Relaxed structures: Pt2Al3

In Pt2Al3, one Pt atom in 18 was replaced by Si, Ti or Mo. All runs used one cell of 45 atoms, in which the atoms and the lattice relaxed.

Si substituting for Pt in Pt2Al3 (P-3m1), 1 in 18, relaxed in r2SCAN:
{"group": "R3m", "cell": {"a": 12.695, "c": 15.484}, "sites": [["Al", "3a", 0, 0, 0.0117], ["Al", "3a", 0, 0, 0.3409], ["Al", "3a", 0, 0, 0.6722], ["Al", "9b", 0.1022, 0.5511, 0.5617], ["Al", "9b", 0.1103, 0.5552, 0.8884], ["Al", "9b", 0.1111, 0.2221, 0.5554], ["Al", "9b", 0.2145, 0.429, 0.4361], ["Al", "9b", 0.2214, 0.1107, 0.4385], ["Al", "9b", 0.2216, 0.1108, 0.1038], ["Al", "18c", 0.0001, 0.3351, 0.6717], ["Pt", "3a", 0, 0, 0.1688], ["Pt", "3a", 0, 0, 0.5008], ["Pt", "9b", 0.213, 0.1065, 0.9389], ["Pt", "9b", 0.2195, 0.1097, 0.2777], ["Pt", "9b", 0.2206, 0.1103, 0.6124], ["Pt", "18c", 0.0002, 0.3334, 0.8328], ["Si", "3a", 0, 0, 0.8393]]}

Si substituting for Pt in Pt2Al3 (P-3m1), 1 in 18, relaxed in PBEsol:
{"group": "R3m", "cell": {"a": 12.671, "c": 15.476}, "sites": [["Al", "3a", 0, 0, 0.0115], ["Al", "3a", 0, 0, 0.3411], ["Al", "3a", 0, 0, 0.6725], ["Al", "9b", 0.103, 0.5515, 0.5613], ["Al", "9b", 0.1103, 0.5551, 0.8884], ["Al", "9b", 0.1111, 0.5555, 0.2221], ["Al", "9b", 0.2151, 0.4302, 0.436], ["Al", "9b", 0.2214, 0.1107, 0.4383], ["Al", "9b", 0.2216, 0.1108, 0.1037], ["Al", "18c", 0.0001, 0.3351, 0.672], ["Pt", "3a", 0, 0, 0.1692], ["Pt", "3a", 0, 0, 0.5014], ["Pt", "9b", 0.2141, 0.1071, 0.939], ["Pt", "9b", 0.2194, 0.1097, 0.2772], ["Pt", "9b", 0.2208, 0.1104, 0.6117], ["Pt", "18c", 0.0002, 0.3334, 0.8333], ["Si", "3a", 0, 0, 0.8388]]}

Si substituting for Pt in Pt2Al3 (P-3m1), 1 in 18, relaxed in r2SCAN+rVV10:
{"group": "R3m", "cell": {"a": 12.664, "c": 15.458}, "sites": [["Al", "3a", 0, 0, 0.0116], ["Al", "3a", 0, 0, 0.341], ["Al", "3a", 0, 0, 0.6723], ["Al", "9b", 0.1025, 0.5513, 0.5616], ["Al", "9b", 0.1103, 0.5552, 0.8884], ["Al", "9b", 0.1111, 0.2222, 0.5553], ["Al", "9b", 0.2148, 0.4296, 0.4361], ["Al", "9b", 0.2214, 0.1107, 0.4385], ["Al", "9b", 0.2216, 0.1108, 0.1038], ["Al", "18c", 0.0001, 0.3351, 0.6719], ["Pt", "3a", 0, 0, 0.1688], ["Pt", "3a", 0, 0, 0.501], ["Pt", "9b", 0.2135, 0.1067, 0.939], ["Pt", "9b", 0.2195, 0.1097, 0.2776], ["Pt", "9b", 0.2207, 0.1104, 0.6122], ["Pt", "18c", 0.0002, 0.3334, 0.833], ["Si", "3a", 0, 0, 0.839]]}

Ti substituting for Pt in Pt2Al3 (P-3m1), 1 in 18, relaxed in r2SCAN:
{"group": "R3m", "cell": {"a": 12.684, "c": 15.607}, "sites": [["Al", "3a", 0, 0, 0.3231], ["Al", "3a", 0, 0, 0.6584], ["Al", "3a", 0, 0, 0.986], ["Al", "9b", 0.1048, 0.5524, 0.8986], ["Al", "9b", 0.1088, 0.5544, 0.563], ["Al", "9b", 0.1106, 0.2212, 0.5624], ["Al", "9b", 0.217, 0.434, 0.7702], ["Al", "9b", 0.2216, 0.4432, 0.1104], ["Al", "9b", 0.2222, 0.4444, 0.445], ["Al", "18c", 0.0013, 0.3341, 0.9954], ["Pt", "3a", 0, 0, 0.4976], ["Pt", "3a", 0, 0, 0.8313], ["Pt", "9b", 0.1082, 0.2163, 0.0594], ["Pt", "9b", 0.1099, 0.2198, 0.7222], ["Pt", "9b", 0.1101, 0.5551, 0.0575], ["Pt", "18c", 0.0008, 0.3335, 0.5021], ["Ti", "3a", 0, 0, 0.1525]]}

Ti substituting for Pt in Pt2Al3 (P-3m1), 1 in 18, relaxed in PBEsol:
{"group": "R3m", "cell": {"a": 12.658, "c": 15.589}, "sites": [["Al", "3a", 0, 0, 0.323], ["Al", "3a", 0, 0, 0.6582], ["Al", "3a", 0, 0, 0.9865], ["Al", "9b", 0.1062, 0.5531, 0.8986], ["Al", "9b", 0.1089, 0.5544, 0.5632], ["Al", "9b", 0.1106, 0.2213, 0.5627], ["Al", "9b", 0.2176, 0.4352, 0.7704], ["Al", "9b", 0.2216, 0.4432, 0.1105], ["Al", "9b", 0.2222, 0.4444, 0.4451], ["Al", "18c", 0.0012, 0.3343, 0.995], ["Pt", "3a", 0, 0, 0.4969], ["Pt", "3a", 0, 0, 0.831], ["Pt", "9b", 0.1086, 0.2171, 0.0596], ["Pt", "9b", 0.1099, 0.2198, 0.7227], ["Pt", "9b", 0.1101, 0.555, 0.0581], ["Pt", "18c", 0.0006, 0.3336, 0.5014], ["Ti", "3a", 0, 0, 0.1532]]}

Ti substituting for Pt in Pt2Al3 (P-3m1), 1 in 18, relaxed in r2SCAN+rVV10:
{"group": "R3m", "cell": {"a": 12.653, "c": 15.579}, "sites": [["Al", "3a", 0, 0, 0.3232], ["Al", "3a", 0, 0, 0.6583], ["Al", "3a", 0, 0, 0.9861], ["Al", "9b", 0.105, 0.5525, 0.8987], ["Al", "9b", 0.1088, 0.5544, 0.5631], ["Al", "9b", 0.1106, 0.2213, 0.5625], ["Al", "9b", 0.2171, 0.4343, 0.7701], ["Al", "9b", 0.2216, 0.4432, 0.1105], ["Al", "9b", 0.2222, 0.4444, 0.4451], ["Al", "18c", 0.0012, 0.3341, 0.9952], ["Pt", "3a", 0, 0, 0.4974], ["Pt", "3a", 0, 0, 0.8312], ["Pt", "9b", 0.1083, 0.2166, 0.0594], ["Pt", "9b", 0.1099, 0.2197, 0.7223], ["Pt", "9b", 0.1101, 0.5551, 0.0577], ["Pt", "18c", 0.0007, 0.3336, 0.5019], ["Ti", "3a", 0, 0, 0.1528]]}

Mo substituting for Pt in Pt2Al3 (P-3m1), 1 in 18, relaxed in r2SCAN:
{"group": "R3m", "cell": {"a": 12.637, "c": 15.651}, "sites": [["Al", "3a", 0, 0, 0.3236], ["Al", "3a", 0, 0, 0.6599], ["Al", "3a", 0, 0, 0.9923], ["Al", "9b", 0.1094, 0.2187, 0.2298], ["Al", "9b", 0.1101, 0.5551, 0.5622], ["Al", "9b", 0.1109, 0.2219, 0.5628], ["Al", "9b", 0.2213, 0.4426, 0.7764], ["Al", "9b", 0.2216, 0.1108, 0.7773], ["Al", "9b", 0.2219, 0.4438, 0.1111], ["Al", "18c", 0, 0.3321, 0.3273], ["Mo", "3a", 0, 0, 0.16], ["Pt", "3a", 0, 0, 0.4984], ["Pt", "3a", 0, 0, 0.8338], ["Pt", "9b", 0.1088, 0.5544, 0.7212], ["Pt", "9b", 0.1096, 0.5548, 0.0573], ["Pt", "9b", 0.1109, 0.5555, 0.3891], ["Pt", "18c", 0.0008, 0.3335, 0.5011]]}

Mo substituting for Pt in Pt2Al3 (P-3m1), 1 in 18, relaxed in PBEsol:
{"group": "R3m", "cell": {"a": 12.619, "c": 15.622}, "sites": [["Al", "3a", 0, 0, 0.3232], ["Al", "3a", 0, 0, 0.6596], ["Al", "3a", 0, 0, 0.9921], ["Al", "9b", 0.1092, 0.2183, 0.2299], ["Al", "9b", 0.1101, 0.555, 0.5624], ["Al", "9b", 0.1109, 0.2218, 0.563], ["Al", "9b", 0.2213, 0.4427, 0.777], ["Al", "9b", 0.2216, 0.1108, 0.7773], ["Al", "9b", 0.2219, 0.4438, 0.111], ["Al", "18c", 0.0001, 0.3321, 0.3271], ["Mo", "3a", 0, 0, 0.1595], ["Pt", "3a", 0, 0, 0.4978], ["Pt", "3a", 0, 0, 0.8332], ["Pt", "9b", 0.1091, 0.5545, 0.7218], ["Pt", "9b", 0.1097, 0.5549, 0.0578], ["Pt", "9b", 0.1109, 0.5554, 0.3896], ["Pt", "18c", 0.0008, 0.3334, 0.5005]]}

Mo substituting for Pt in Pt2Al3 (P-3m1), 1 in 18, relaxed in r2SCAN+rVV10:
{"group": "R3m", "cell": {"a": 12.608, "c": 15.619}, "sites": [["Al", "3a", 0, 0, 0.3237], ["Al", "3a", 0, 0, 0.6598], ["Al", "3a", 0, 0, 0.9922], ["Al", "9b", 0.1094, 0.2189, 0.2299], ["Al", "9b", 0.1101, 0.555, 0.5623], ["Al", "9b", 0.1109, 0.2219, 0.5629], ["Al", "9b", 0.2213, 0.4426, 0.7763], ["Al", "9b", 0.2217, 0.1108, 0.7774], ["Al", "9b", 0.2219, 0.4439, 0.1112], ["Al", "18c", 0.0001, 0.3321, 0.3272], ["Mo", "3a", 0, 0, 0.16], ["Pt", "3a", 0, 0, 0.4983], ["Pt", "3a", 0, 0, 0.8337], ["Pt", "9b", 0.1088, 0.5544, 0.7214], ["Pt", "9b", 0.1096, 0.5548, 0.0575], ["Pt", "9b", 0.1109, 0.5555, 0.3892], ["Pt", "18c", 0.0008, 0.3335, 0.5009]]}
